Relaxed structures from a DFT study of Cl on Ge's site in Ge (Fd-3m)

They can include metastable forms and reference structures, such as a clean host or a free molecule. Learned potentials proposed many of the starting structures, and made any amorphous part.

A periodic cell (ClGe127, charge +1), relaxed in r2SCAN with forces of up to 0.19 eV/Å left:
128
Lattice="11.353 -11.353 0 11.353 0 11.353 0 -11.353 11.353" pbc="T T T"
Ge 7.796 -6.376 2.144
Ge 4.978 -3.558 2.145
Ge 10.502 -9.079 2.258
Ge 2.278 -0.863 2.267
Ge 12.051 -13.507 3.577
Ge 9.204 -10.651 3.572
Ge 6.384 -7.811 3.551
Ge 3.544 -4.971 3.551
Ge 10.646 -12.059 4.979
Ge 7.789 -9.219 4.983
Ge 13.481 -9.225 4.982
Ge 4.965 -6.391 4.967
Ge 10.635 -6.374 4.98
Ge 2.136 -3.567 4.984
Ge 7.805 -3.551 4.973
Ge 4.98 -0.719 4.98
Ge 12.056 -16.324 6.4
Ge 9.222 -13.484 6.391
Ge 14.899 -13.483 6.391
Ge 6.384 -10.65 6.399
Ge 12.064 -10.644 6.398
Ge 3.543 -7.81 6.39
Ge 9.225 -7.809 6.39
Ge 6.383 -4.973 6.389
Ge 10.642 -14.897 7.807
Ge 7.809 -12.065 7.807
Ge 13.484 -12.064 7.808
Ge 4.967 -9.216 7.803
Ge 10.644 -9.224 7.808
Ge 16.321 -9.219 7.808
Ge 2.138 -6.387 7.805
Ge 7.803 -6.389 7.802
Ge 13.487 -6.387 7.808
Ge 4.967 -3.552 7.803
Ge 10.634 -3.557 7.796
Ge 7.797 -0.721 7.798
Ge 12.027 -19.143 9.213
Ge 9.216 -16.311 9.224
Ge 14.899 -16.322 9.23
Ge 6.393 -13.489 9.224
Ge 12.061 -13.479 9.229
Ge 17.735 -13.487 9.23
Ge 3.563 -10.675 9.213
Ge 9.227 -10.646 9.229
Ge 14.901 -10.64 9.226
Ge 6.384 -7.808 9.23
Ge 12.067 -7.808 9.227
Ge 9.221 -4.972 9.229
Ge 2.264 -9.086 10.502
Ge 10.474 -0.885 10.467
Ge 10.638 -17.718 10.646
Ge 7.803 -14.9 10.649
Ge 13.482 -14.897 10.639
Ge 4.987 -12.066 10.647
Ge 10.645 -12.061 10.644
Ge 16.315 -12.065 10.638
Ge 7.809 -9.224 10.639
Ge 13.484 -9.225 10.642
Ge 4.977 -6.377 10.637
Ge 10.641 -6.393 10.638
Ge 16.326 -6.382 10.644
Ge 7.784 -3.571 10.639
Ge 13.488 -3.569 10.65
Ge 19.139 -9.218 10.65
Cl 11.843 -22.25 11.995
Ge 9.2 -19.131 12.05
Ge 3.576 -13.507 12.048
Ge 14.918 -19.14 12.094
Ge 6.387 -16.32 12.071
Ge 12.061 -16.308 12.066
Ge 17.734 -16.326 12.083
Ge 9.226 -13.48 12.064
Ge 14.9 -13.482 12.066
Ge 20.535 -13.524 12.094
Ge 6.399 -10.645 12.067
Ge 12.065 -10.643 12.065
Ge 17.726 -10.645 12.063
Ge 9.225 -7.808 12.066
Ge 14.904 -7.804 12.059
Ge 12.062 -4.982 12.064
Ge 13.477 -17.721 13.483
Ge 10.641 -14.896 13.483
Ge 16.317 -14.896 13.484
Ge 7.811 -12.067 13.484
Ge 13.483 -12.061 13.479
Ge 19.143 -12.054 13.483
Ge 4.984 -9.229 13.482
Ge 10.645 -9.226 13.478
Ge 16.316 -9.221 13.479
Ge 7.809 -6.392 13.485
Ge 13.486 -6.392 13.48
Ge 10.651 -3.565 13.482
Ge 14.921 -21.98 14.925
Ge 17.742 -19.159 14.912
Ge 12.079 -19.138 14.924
Ge 9.227 -16.318 14.905
Ge 14.902 -16.315 14.911
Ge 20.577 -16.324 14.91
Ge 6.39 -13.481 14.907
Ge 12.066 -13.482 14.901
Ge 17.737 -13.482 14.911
Ge 9.223 -10.641 14.902
Ge 14.903 -10.645 14.901
Ge 12.06 -7.806 14.901
Ge 16.323 -17.736 16.319
Ge 13.476 -14.902 16.321
Ge 19.161 -14.899 16.318
Ge 10.64 -12.067 16.31
Ge 16.321 -12.059 16.319
Ge 7.804 -9.231 16.322
Ge 13.484 -9.222 16.311
Ge 10.648 -6.387 16.319
Ge 14.907 -19.152 17.745
Ge 20.571 -19.153 17.735
Ge 12.067 -16.325 17.749
Ge 17.742 -16.317 17.741
Ge 9.227 -13.481 17.74
Ge 14.906 -13.488 17.734
Ge 12.061 -10.645 17.723
Ge 17.736 -21.994 17.75
Ge 13.482 -12.06 19.132
Ge 10.645 -9.225 19.133
Ge 19.159 -17.736 19.155
Ge 16.322 -14.9 19.155
Ge 20.544 -21.959 20.547
Ge 12.104 -13.519 20.543
Ge 17.736 -19.149 20.577
Ge 14.911 -16.325 20.576

A periodic cell (ClGe53, charge +1), relaxed in r2SCAN with forces of up to 0.10 eV/Å left:
54
Lattice="8.5147 -8.5147 0 8.5147 0 8.5147 0 -8.5147 8.5147" pbc="T T T"
Ge 4.963 -3.54 2.156
Ge 7.652 -6.221 2.267
Ge 2.267 -0.839 2.254
Ge 9.21 -10.651 3.571
Ge 6.364 -7.807 3.576
Ge 3.536 -4.967 3.554
Ge 7.801 -9.218 4.976
Ge 4.948 -6.367 4.981
Ge 10.635 -6.383 4.976
Ge 2.134 -3.553 4.976
Ge 7.784 -3.527 4.978
Ge 4.972 -0.717 4.975
Ge 9.166 -13.457 6.37
Ge 6.375 -10.637 6.393
Ge 12.056 -10.636 6.396
Ge 3.55 -7.841 6.377
Ge 9.217 -7.799 6.395
Ge 6.38 -4.958 6.398
Ge 2.224 -6.264 7.67
Ge 7.696 -0.805 7.667
Ge 7.787 -12.044 7.815
Ge 4.967 -9.227 7.815
Ge 10.636 -9.217 7.801
Ge 7.799 -6.38 7.801
Ge 13.465 -6.377 7.813
Ge 10.644 -3.552 7.814
Ge 4.957 -3.542 7.801
Cl 9.261 -16.234 9.176
Ge 6.356 -13.456 9.224
Ge 3.56 -10.659 9.228
Ge 9.22 -10.633 9.227
Ge 6.383 -7.796 9.226
Ge 12.052 -7.802 9.228
Ge 9.216 -4.964 9.228
Ge 12.062 -13.465 9.272
Ge 14.892 -10.639 9.262
Ge 7.796 -9.22 10.631
Ge 13.466 -9.208 10.648
Ge 4.968 -6.393 10.649
Ge 10.64 -6.377 10.633
Ge 7.809 -3.551 10.648
Ge 10.623 -12.045 10.651
Ge 9.217 -7.798 12.047
Ge 12.071 -16.307 12.089
Ge 9.227 -13.457 12.094
Ge 14.886 -13.468 12.069
Ge 6.389 -10.627 12.068
Ge 12.061 -10.641 12.072
Ge 7.795 -6.385 13.449
Ge 13.473 -12.056 13.487
Ge 10.63 -9.216 13.453
Ge 14.882 -16.279 14.89
Ge 12.058 -13.476 14.908
Ge 9.256 -10.649 14.894

A periodic cell (ClGe127, charge +1), relaxed in r2SCAN with forces of up to 0.15 eV/Å left:
128
Lattice="11.353 -11.353 0 11.353 0 11.353 0 -11.353 11.353" pbc="T T T"
Ge 7.804 -6.388 2.143
Ge 4.967 -3.551 2.141
Ge 10.537 -9.134 2.271
Ge 2.203 -0.803 2.263
Ge 3.543 -4.964 3.55
Ge 12.043 -13.5 3.587
Ge 9.206 -10.669 3.586
Ge 6.386 -7.81 3.55
Ge 10.639 -12.071 5.007
Ge 7.8 -9.213 4.985
Ge 13.484 -9.227 5.002
Ge 4.972 -6.38 4.968
Ge 10.633 -6.384 4.984
Ge 2.138 -3.556 4.985
Ge 7.802 -3.551 4.97
Ge 4.971 -0.718 4.984
Ge 12.055 -16.313 6.381
Ge 9.215 -13.491 6.413
Ge 14.9 -13.481 6.398
Ge 6.393 -10.65 6.382
Ge 12.061 -10.646 6.412
Ge 3.55 -7.802 6.377
Ge 9.224 -7.804 6.402
Ge 6.387 -4.964 6.393
Ge 10.647 -14.907 7.821
Ge 7.799 -12.061 7.821
Ge 13.484 -12.067 7.823
Ge 4.996 -9.208 7.782
Ge 10.64 -9.225 7.823
Ge 16.318 -9.227 7.82
Ge 2.144 -6.355 7.779
Ge 7.803 -6.38 7.818
Ge 13.479 -6.387 7.824
Ge 10.634 -3.568 7.792
Ge 4.972 -3.547 7.816
Ge 7.787 -0.718 7.793
Ge 12.036 -19.096 9.159
Ge 9.216 -16.32 9.232
Ge 14.901 -16.313 9.232
Ge 6.383 -13.487 9.234
Ge 12.058 -13.481 9.236
Ge 17.739 -13.477 9.235
Ge 3.605 -10.67 9.165
Ge 9.223 -10.648 9.236
Ge 14.896 -10.641 9.237
Ge 6.392 -7.805 9.236
Ge 12.061 -7.808 9.237
Ge 9.227 -4.966 9.237
Ge 2.297 -9.05 10.419
Ge 10.47 -0.88 10.45
Ge 16.312 -12.067 10.65
Ge 4.972 -6.38 10.645
Ge 7.801 -3.55 10.647
Ge 10.646 -17.729 10.655
Ge 7.802 -14.904 10.656
Ge 13.484 -14.895 10.651
Ge 4.973 -12.063 10.659
Ge 10.645 -12.062 10.656
Ge 7.81 -9.225 10.653
Ge 13.477 -9.227 10.657
Ge 19.143 -9.221 10.659
Ge 10.64 -6.392 10.653
Ge 16.317 -6.389 10.659
Ge 13.487 -3.559 10.662
Cl 12.169 -21.855 11.561
Ge 9.228 -19.161 12.062
Ge 14.916 -19.143 12.095
Ge 6.385 -16.323 12.07
Ge 12.062 -16.308 12.067
Ge 17.739 -16.32 12.077
Ge 3.54 -13.475 12.073
Ge 9.221 -13.481 12.066
Ge 14.898 -13.481 12.073
Ge 20.566 -13.494 12.114
Ge 6.395 -10.645 12.068
Ge 12.06 -10.644 12.074
Ge 17.727 -10.646 12.065
Ge 9.223 -7.807 12.073
Ge 14.896 -7.809 12.071
Ge 12.06 -4.976 12.067
Ge 13.47 -17.729 13.488
Ge 10.637 -14.9 13.489
Ge 16.315 -14.904 13.488
Ge 7.805 -12.069 13.491
Ge 13.48 -12.063 13.491
Ge 19.138 -12.055 13.496
Ge 4.974 -9.239 13.49
Ge 10.643 -9.225 13.491
Ge 16.316 -9.226 13.489
Ge 7.803 -6.391 13.49
Ge 13.482 -6.389 13.49
Ge 10.654 -3.567 13.5
Ge 14.907 -21.986 14.929
Ge 12.081 -19.151 14.931
Ge 17.733 -19.157 14.908
Ge 9.226 -16.324 14.905
Ge 14.902 -16.325 14.909
Ge 20.565 -16.321 14.913
Ge 6.38 -13.48 14.906
Ge 12.06 -13.484 14.903
Ge 17.735 -13.492 14.911
Ge 9.22 -10.643 14.902
Ge 14.901 -10.647 14.905
Ge 12.059 -7.803 14.905
Ge 16.319 -17.742 16.332
Ge 13.479 -14.906 16.319
Ge 19.155 -14.902 16.337
Ge 10.637 -12.068 16.317
Ge 16.321 -12.065 16.323
Ge 7.801 -9.226 16.32
Ge 13.484 -9.223 16.316
Ge 10.642 -6.385 16.322
Ge 17.731 -21.987 17.74
Ge 20.565 -19.151 17.732
Ge 12.072 -16.329 17.74
Ge 9.222 -13.483 17.739
Ge 14.905 -13.492 17.732
Ge 12.06 -10.645 17.723
Ge 14.904 -19.152 17.759
Ge 17.735 -16.322 17.75
Ge 13.482 -12.063 19.135
Ge 10.643 -9.223 19.132
Ge 19.156 -17.742 19.168
Ge 16.317 -14.901 19.168
Ge 20.538 -21.961 20.542
Ge 12.095 -13.522 20.544
Ge 17.732 -19.152 20.584
Ge 14.906 -16.323 20.587

A periodic cell (ClGe53, charge +1), relaxed in r2SCAN:
54
Lattice="8.5147 -8.5147 0 8.5147 0 8.5147 0 -8.5147 8.5147" pbc="T T T"
Ge 4.982 -3.573 2.156
Ge 2.137 -0.721 2.203
Ge 7.701 -6.286 2.344
Ge 9.243 -10.651 3.578
Ge 6.386 -7.866 3.618
Ge 3.56 -4.999 3.555
Ge 7.819 -9.274 5.025
Ge 4.97 -6.398 4.989
Ge 10.686 -6.414 5.036
Ge 2.162 -3.562 4.957
Ge 7.801 -3.572 4.988
Ge 4.971 -0.762 4.965
Ge 9.201 -13.457 6.323
Ge 6.39 -10.686 6.438
Ge 12.068 -10.668 6.407
Ge 3.591 -7.888 6.372
Ge 9.23 -7.827 6.423
Ge 6.396 -4.995 6.416
Ge 2.265 -6.263 7.597
Ge 7.658 -0.89 7.582
Ge 7.822 -12.1 7.831
Ge 4.971 -9.274 7.85
Ge 10.653 -9.252 7.819
Ge 7.813 -6.409 7.83
Ge 13.516 -6.427 7.841
Ge 4.963 -3.58 7.816
Ge 10.684 -3.571 7.854
Cl 9.041 -16.15 8.706
Ge 9.236 -10.668 9.241
Ge 6.388 -7.826 9.244
Ge 12.073 -7.836 9.241
Ge 9.233 -4.986 9.244
Ge 6.417 -13.52 9.257
Ge 12.059 -13.519 9.297
Ge 14.911 -10.67 9.284
Ge 3.527 -10.635 9.294
Ge 7.811 -9.252 10.641
Ge 10.66 -6.407 10.639
Ge 10.636 -12.079 10.671
Ge 13.485 -9.237 10.666
Ge 4.968 -6.439 10.68
Ge 7.838 -3.567 10.672
Ge 9.238 -7.832 12.048
Ge 12.059 -16.358 12.106
Ge 9.277 -13.501 12.141
Ge 14.901 -13.496 12.066
Ge 6.407 -10.669 12.072
Ge 12.09 -10.684 12.087
Ge 7.817 -6.413 13.443
Ge 13.501 -12.095 13.51
Ge 10.652 -9.251 13.455
Ge 14.871 -16.319 14.842
Ge 9.294 -10.713 14.884
Ge 12.106 -13.503 14.962

A periodic cell (ClGe127, charge +1), relaxed in r2SCAN:
128
Lattice="11.353 -11.353 0 11.353 0 11.353 0 -11.353 11.353" pbc="T T T"
Ge 7.806 -6.387 2.136
Ge 4.963 -3.545 2.133
Ge 2.125 -0.706 2.192
Ge 10.513 -9.092 2.304
Ge 6.388 -7.811 3.541
Ge 3.547 -4.964 3.545
Ge 12.078 -13.486 3.564
Ge 9.215 -10.685 3.587
Ge 10.659 -12.085 4.998
Ge 7.805 -9.212 4.978
Ge 13.506 -9.24 4.999
Ge 4.972 -6.386 4.961
Ge 10.632 -6.385 4.979
Ge 2.139 -3.554 4.976
Ge 7.805 -3.555 4.962
Ge 4.974 -0.722 4.978
Ge 12.052 -16.307 6.368
Ge 9.219 -13.489 6.402
Ge 14.904 -13.487 6.393
Ge 6.396 -10.657 6.377
Ge 12.065 -10.645 6.404
Ge 3.549 -7.805 6.373
Ge 9.227 -7.808 6.402
Ge 6.386 -4.969 6.384
Ge 10.645 -14.907 7.814
Ge 7.803 -12.066 7.819
Ge 13.488 -12.07 7.815
Ge 4.99 -9.216 7.781
Ge 10.647 -9.228 7.821
Ge 16.328 -9.226 7.815
Ge 2.14 -6.353 7.764
Ge 7.799 -6.384 7.811
Ge 13.486 -6.384 7.818
Ge 4.972 -3.555 7.81
Ge 10.632 -3.571 7.783
Ge 7.776 -0.721 7.768
Ge 12.036 -19.097 9.144
Ge 9.218 -16.324 9.224
Ge 14.9 -16.322 9.222
Ge 6.382 -13.488 9.232
Ge 12.062 -13.485 9.227
Ge 17.741 -13.482 9.221
Ge 3.596 -10.685 9.174
Ge 9.224 -10.648 9.232
Ge 14.903 -10.644 9.226
Ge 6.387 -7.81 9.229
Ge 12.068 -7.806 9.231
Ge 9.227 -4.972 9.228
Ge 2.281 -9.054 10.414
Ge 10.471 -0.867 10.414
Ge 10.652 -17.73 10.644
Ge 7.806 -14.906 10.648
Ge 13.488 -14.901 10.639
Ge 10.646 -12.068 10.646
Ge 16.319 -12.069 10.639
Ge 7.808 -9.227 10.646
Ge 13.487 -9.228 10.646
Ge 19.15 -9.231 10.647
Ge 4.966 -6.388 10.64
Ge 10.643 -6.394 10.645
Ge 16.325 -6.386 10.648
Ge 7.81 -3.546 10.638
Ge 4.967 -12.077 10.666
Ge 13.497 -3.549 10.667
Cl 11.884 -21.795 11.464
Ge 9.225 -19.156 12.047
Ge 14.911 -19.163 12.099
Ge 6.385 -16.318 12.065
Ge 12.067 -16.311 12.058
Ge 17.741 -16.32 12.066
Ge 3.519 -13.452 12.099
Ge 9.223 -13.483 12.06
Ge 14.906 -13.487 12.06
Ge 20.582 -13.493 12.102
Ge 6.39 -10.645 12.06
Ge 12.064 -10.646 12.058
Ge 17.73 -10.648 12.057
Ge 9.222 -7.807 12.064
Ge 14.901 -7.804 12.059
Ge 12.063 -4.975 12.057
Ge 13.477 -17.729 13.482
Ge 10.645 -14.9 13.477
Ge 16.322 -14.904 13.482
Ge 7.804 -12.068 13.48
Ge 13.486 -12.066 13.472
Ge 19.148 -12.056 13.482
Ge 4.973 -9.251 13.497
Ge 10.646 -9.228 13.475
Ge 16.32 -9.225 13.476
Ge 7.805 -6.389 13.48
Ge 13.486 -6.386 13.479
Ge 10.671 -3.556 13.495
Ge 14.905 -22.014 14.919
Ge 17.734 -19.156 14.896
Ge 12.105 -19.148 14.942
Ge 9.231 -16.322 14.895
Ge 14.91 -16.326 14.903
Ge 20.574 -16.316 14.893
Ge 6.383 -13.483 14.898
Ge 12.068 -13.483 14.891
Ge 17.745 -13.491 14.901
Ge 9.223 -10.644 14.89
Ge 14.903 -10.647 14.89
Ge 12.063 -7.805 14.89
Ge 16.324 -17.744 16.326
Ge 13.484 -14.905 16.31
Ge 19.165 -14.903 16.323
Ge 10.642 -12.068 16.305
Ge 16.325 -12.065 16.308
Ge 7.803 -9.226 16.306
Ge 13.488 -9.223 16.305
Ge 10.645 -6.383 16.304
Ge 17.729 -21.987 17.723
Ge 20.571 -19.151 17.714
Ge 12.076 -16.328 17.732
Ge 17.743 -16.32 17.738
Ge 9.224 -13.484 17.725
Ge 14.913 -13.492 17.722
Ge 12.064 -10.645 17.711
Ge 14.911 -19.152 17.756
Ge 13.485 -12.066 19.121
Ge 10.644 -9.223 19.117
Ge 19.163 -17.743 19.152
Ge 16.324 -14.903 19.159
Ge 20.52 -21.968 20.501
Ge 12.105 -13.53 20.529
Ge 17.744 -19.151 20.578
Ge 14.908 -16.315 20.584

A periodic cell (ClGe127, charge -1), relaxed in r2SCAN:
128
Lattice="11.353 -11.353 0 11.353 0 11.353 0 -11.353 11.353" pbc="T T T"
Cl 12.178 -10.531 2.076
Ge 7.81 -6.386 2.132
Ge 4.967 -3.542 2.132
Ge 10.39 -8.973 2.411
Ge 2.379 -0.963 2.414
Ge 12.048 -13.582 3.629
Ge 9.124 -10.656 3.627
Ge 6.383 -7.801 3.558
Ge 3.551 -4.97 3.558
Ge 10.653 -12.052 4.974
Ge 7.752 -9.207 5.032
Ge 13.479 -9.228 4.979
Ge 4.97 -6.382 4.975
Ge 2.147 -3.6 5.033
Ge 7.803 -3.55 4.979
Ge 10.625 -6.311 5.052
Ge 5.042 -0.728 5.053
Ge 12.057 -16.352 6.426
Ge 9.224 -13.481 6.382
Ge 14.915 -13.495 6.428
Ge 6.352 -10.648 6.425
Ge 12.065 -10.64 6.407
Ge 3.545 -7.807 6.392
Ge 9.21 -7.789 6.425
Ge 6.385 -4.967 6.412
Ge 10.638 -14.899 7.803
Ge 7.805 -12.067 7.802
Ge 13.484 -12.063 7.82
Ge 4.937 -9.232 7.827
Ge 10.641 -9.22 7.818
Ge 16.323 -9.218 7.81
Ge 2.121 -6.414 7.828
Ge 13.487 -6.382 7.81
Ge 10.653 -3.503 7.846
Ge 7.85 -0.699 7.846
Ge 7.793 -6.376 7.851
Ge 4.977 -3.559 7.851
Ge 12.091 -19.223 9.225
Ge 9.22 -16.326 9.219
Ge 6.379 -13.484 9.22
Ge 12.06 -13.488 9.236
Ge 17.773 -13.483 9.25
Ge 3.48 -10.614 9.222
Ge 9.216 -10.644 9.234
Ge 14.909 -10.641 9.238
Ge 6.35 -7.804 9.249
Ge 12.063 -7.797 9.237
Ge 9.222 -4.934 9.25
Ge 14.902 -16.354 9.25
Ge 10.68 -17.744 10.595
Ge 7.801 -14.904 10.637
Ge 13.483 -14.912 10.644
Ge 10.643 -12.06 10.646
Ge 16.332 -12.064 10.646
Ge 4.96 -12.023 10.594
Ge 19.169 -9.257 10.601
Ge 7.792 -9.222 10.644
Ge 13.481 -9.223 10.646
Ge 10.64 -6.374 10.646
Ge 16.325 -6.379 10.642
Ge 13.448 -3.535 10.603
Ge 1.805 -9.549 10.688
Ge 4.905 -6.447 10.703
Ge 7.857 -3.496 10.702
Ge 10.983 -0.367 10.739
Ge 20.738 -13.32 11.948
Ge 14.732 -19.327 11.952
Ge 9.204 -19.13 11.995
Ge 17.735 -16.323 12.042
Ge 3.574 -13.5 11.996
Ge 6.387 -16.317 12.073
Ge 12.057 -16.332 12.066
Ge 9.22 -13.486 12.063
Ge 14.907 -13.489 12.064
Ge 6.373 -10.649 12.066
Ge 12.061 -10.641 12.075
Ge 17.752 -10.636 12.066
Ge 9.214 -7.799 12.065
Ge 14.905 -7.8 12.066
Ge 12.068 -4.954 12.065
Ge 13.486 -17.784 13.438
Ge 19.194 -12.078 13.435
Ge 4.921 -9.221 13.438
Ge 10.627 -3.511 13.434
Ge 10.641 -14.905 13.476
Ge 16.326 -14.913 13.477
Ge 7.801 -12.065 13.476
Ge 13.487 -12.067 13.478
Ge 10.636 -9.216 13.48
Ge 16.326 -9.221 13.476
Ge 7.791 -6.38 13.478
Ge 13.483 -6.379 13.477
Ge 17.71 -19.171 14.876
Ge 9.222 -16.311 14.916
Ge 14.888 -16.347 14.876
Ge 20.582 -16.3 14.875
Ge 6.395 -13.483 14.916
Ge 12.056 -13.483 14.9
Ge 17.758 -13.475 14.876
Ge 9.221 -10.648 14.901
Ge 14.903 -10.638 14.9
Ge 12.066 -7.8 14.902
Ge 15.013 -21.999 15.005
Ge 12.061 -19.047 15.004
Ge 16.315 -17.742 16.307
Ge 13.482 -14.915 16.297
Ge 19.16 -14.898 16.304
Ge 10.646 -12.059 16.32
Ge 16.336 -12.062 16.297
Ge 7.788 -9.223 16.298
Ge 13.478 -9.226 16.319
Ge 10.642 -6.367 16.299
Ge 14.902 -19.156 17.746
Ge 20.567 -19.148 17.7
Ge 17.739 -16.319 17.73
Ge 14.911 -13.491 17.7
Ge 12.062 -10.642 17.749
Ge 17.789 -21.987 17.798
Ge 12.072 -16.269 17.797
Ge 9.229 -13.477 17.751
Ge 19.158 -17.741 19.138
Ge 16.318 -14.9 19.138
Ge 13.504 -12.091 19.125
Ge 10.615 -9.199 19.126
Ge 20.66 -22.025 20.603
Ge 17.747 -19.154 20.579
Ge 14.903 -16.31 20.579
Ge 12.032 -13.397 20.605

A periodic cell (ClGe53, charge -1), relaxed in r2SCAN with forces of up to 0.12 eV/Å left:
54
Lattice="8.5147 -8.5147 0 8.5147 0 8.5147 0 -8.5147 8.5147" pbc="T T T"
Cl 8.952 -9.046 0.975
Ge 8.069 -6.333 1.787
Ge 4.974 -3.512 2.152
Ge 2.392 -1 2.364
Ge 6.555 -7.654 3.354
Ge 9.23 -10.759 3.638
Ge 3.571 -4.972 3.568
Ge 7.826 -9.153 4.862
Ge 4.992 -6.468 4.895
Ge 10.618 -6.311 4.929
Ge 7.784 -3.546 4.937
Ge 2.113 -3.647 5.05
Ge 4.969 -0.682 4.996
Ge 6.391 -10.533 6.323
Ge 9.237 -7.779 6.349
Ge 6.345 -4.986 6.332
Ge 12.046 -10.65 6.387
Ge 9.233 -13.492 6.531
Ge 3.443 -7.629 6.489
Ge 7.571 -0.97 7.582
Ge 4.949 -9.122 7.726
Ge 7.769 -11.965 7.752
Ge 10.646 -9.189 7.787
Ge 7.798 -6.366 7.759
Ge 13.497 -6.284 7.824
Ge 4.857 -3.654 7.774
Ge 10.634 -3.514 7.787
Ge 1.744 -6.555 8.136
Ge 11.914 -13.534 9.184
Ge 14.764 -10.773 9.187
Ge 3.636 -10.639 9.161
Ge 9.222 -10.603 9.221
Ge 6.376 -7.77 9.213
Ge 12.089 -7.771 9.198
Ge 9.225 -4.962 9.204
Ge 6.425 -13.384 9.25
Ge 10.668 -11.998 10.641
Ge 7.814 -9.167 10.633
Ge 13.548 -9.166 10.604
Ge 10.662 -6.362 10.625
Ge 4.937 -6.333 10.592
Ge 7.789 -3.564 10.621
Ge 9.187 -13.444 11.987
Ge 12.093 -10.556 12.03
Ge 12.083 -16.259 12.075
Ge 14.889 -13.478 12.067
Ge 6.395 -10.585 12.068
Ge 9.236 -7.761 12.076
Ge 13.489 -11.997 13.446
Ge 10.709 -9.132 13.485
Ge 7.844 -6.315 13.5
Ge 9.262 -10.643 14.795
Ge 14.901 -16.226 14.908
Ge 12.072 -13.429 14.875

A periodic cell (ClGe53, net moment 1 μB), relaxed in r2SCAN with forces of up to 0.13 eV/Å left:
54
Lattice="8.5147 -8.5147 0 8.5147 0 8.5147 0 -8.5147 8.5147" pbc="T T T"
Ge 7.698 -6.486 1.975
Ge 4.969 -3.567 2.111
Ge 2.412 -0.95 2.317
Ge 9.177 -10.676 3.521
Ge 6.345 -7.833 3.487
Ge 3.529 -4.985 3.515
Ge 7.767 -9.231 4.923
Ge 4.981 -6.377 4.917
Ge 10.6 -6.42 4.868
Ge 2.128 -3.563 4.949
Ge 7.864 -3.546 4.91
Ge 5.048 -0.719 4.99
Ge 9.152 -13.5 6.35
Ge 6.359 -10.67 6.345
Ge 3.577 -7.853 6.278
Ge 9.215 -7.827 6.335
Ge 6.42 -4.95 6.326
Ge 12.075 -10.639 6.354
Ge 2.383 -6.192 7.577
Ge 7.811 -6.389 7.745
Ge 13.395 -6.382 7.721
Ge 5.058 -3.473 7.74
Ge 10.577 -3.544 7.732
Ge 7.755 -12.085 7.785
Ge 4.975 -9.223 7.767
Ge 10.627 -9.24 7.759
Ge 7.927 -0.465 7.989
Ge 3.577 -10.72 9.137
Ge 14.957 -10.557 9.149
Ge 6.309 -13.521 9.169
Ge 12.19 -13.374 9.166
Ge 9.211 -10.669 9.178
Ge 6.408 -7.81 9.186
Ge 12.034 -7.817 9.195
Ge 9.211 -4.971 9.196
Cl 10.311 -16.005 9.495
Ge 10.616 -12.113 10.575
Ge 13.438 -9.27 10.594
Ge 7.809 -9.242 10.602
Ge 4.995 -6.385 10.588
Ge 10.614 -6.401 10.61
Ge 7.766 -3.548 10.571
Ge 9.155 -13.578 11.928
Ge 14.898 -13.484 12.044
Ge 6.407 -10.661 12.042
Ge 12.006 -10.677 12.016
Ge 9.203 -7.815 12.049
Ge 12.174 -16.323 12.108
Ge 13.44 -12.078 13.43
Ge 10.587 -9.273 13.452
Ge 7.748 -6.434 13.463
Ge 11.976 -13.488 14.823
Ge 14.907 -16.347 14.974
Ge 9.125 -10.558 14.967
